Orthorhombic CuFeF4 from first principles

The starting structure is that of LiInF4 (Pbcn), with In replaced by Fe, and Li replaced by Cu.

VASP relaxed the atoms and the lattice in PBE+U, with PBE PAW potentials (F, Fe_pv, Cu), a 520 eV cutoff, Gaussian smearing of 0.05 eV, U = 5.3 eV on Fe d and 5×2×5 k-points along the computed cell's own vectors. r2SCAN was run once at that geometry, with no U, from the same starting spins. The spins are collinear and spin–orbit coupling is left out, so no moment has an orbital part. An atom's moment is the part within a sphere round it, so the atoms' moments needn't add up to the cell's. In a test, such moments on V to Ni lay typically 0.2 to 0.4 μB from measured ordered moments. In a test, a search of spin orders like the one below ended with antiparallel spins for three in four known antiferromagnets, and with parallel ones for seven in eight ferromagnets.

Computing times, on virtual CPUs of a shared Intel Xeon server
Method | k-points | Work | Runs | Total CPU time
PBE+U (VASP) | 5×2×5 | 1 cell of 24 atoms, relaxed | 8 | 54 h
r2SCAN (VASP) | 5×2×5 | 1 cell of 24 atoms, fixed geometry | 1 | 7.2 h
A total includes any relaxation, mostly from another method's geometry, and further runs for band edges, spin states, other properties or references, whose cells and meshes can differ.

A machine-learned potential finds that the relaxed structure, once disturbed, distorts and gains about 7 meV per atom or more. The PBE+U formation energy is against the pure elements, each relaxed by the same method but with no U on Fe. It includes the fitted corrections of Wang et al. (2021) that the Materials Project uses: −0.462 eV for each F and −2.256 eV for each Fe. In a test on known compounds, such values lay typically 0.05 eV per atom from measured enthalpies, and over 0.18 in one case of ten. It doesn't show whether the crystal is stable against other compounds.

The crystal is orthorhombic (Pbcn). Its 24-atom cell in fractional coordinates:
a, b, c = 4.64, 12.786, 4.965 Å; α, β, γ = 90°, 90°, 90°
F 0.2385 0.9377 0.4347
F 0.7691 0.1916 0.071
F 0.2691 0.3084 0.929
F 0.7309 0.3084 0.571
F 0.7385 0.5623 0.5653
F 0.2615 0.4377 0.4347
F 0.7615 0.9377 0.0653
F 0.2615 0.5623 0.9347
F 0.2385 0.0623 0.9347
F 0.7615 0.0623 0.5653
F 0.2309 0.8084 0.929
F 0.7385 0.4377 0.0653
F 0.7691 0.8084 0.571
F 0.2691 0.6916 0.429
F 0.7309 0.6916 0.071
F 0.2309 0.1916 0.429
Fe 0 0.6814 0.75
Fe 0.5 0.1814 0.75
Fe 0 0.3186 0.25
Fe 0.5 0.8186 0.25
Cu 0 0.9326 0.75
Cu 0.5 0.5674 0.25
Cu 0 0.0674 0.25
Cu 0.5 0.4326 0.75

Spin moments in μB, in the same order of atoms:
PBE+U: 0.07 0.02 −0.02 −0.02 −0.07 −0.07 0.07 −0.07 0.07 0.07 0.02 −0.07 0.02 −0.02 −0.02 0.02 3.81 −3.81 3.81 −3.81 0.68 −0.68 0.68 −0.68
r2SCAN: 0.02 0.00 0.00 0.00 −0.02 −0.02 0.02 −0.02 0.02 0.02 0.00 −0.02 0.00 0.00 0.00 0.00 3.86 −3.86 3.86 −3.86 0.61 −0.61 0.61 −0.61

Net spin moment of the 24-atom cell: PBE+U gives 0.00 μB, r2SCAN gives 0.00 μB
Formation energy: PBE+U gives −2.180 eV/atom
Volume: PBE+U gives 12.27 Å³ per atom

In PBE+U the state given has antiparallel spins that cancel, and a gap at the computed k-points. Its spins started with sizes of 5 μB on Fe and 1 μB on Cu. The crystal was first relaxed from a start with parallel spins, and two other patterns of signs were then tried at that geometry. The lower lay 2 meV per atom of Cu or Fe below the first state, so it was relaxed in its turn and is the one given. The first had parallel spins, with a net moment of 20.00 μB for this cell. So small a difference leaves the true order open. The relaxation kept the symmetry of the atoms and their starting spins. Any distortions of under 0.02 Å were then averaged out.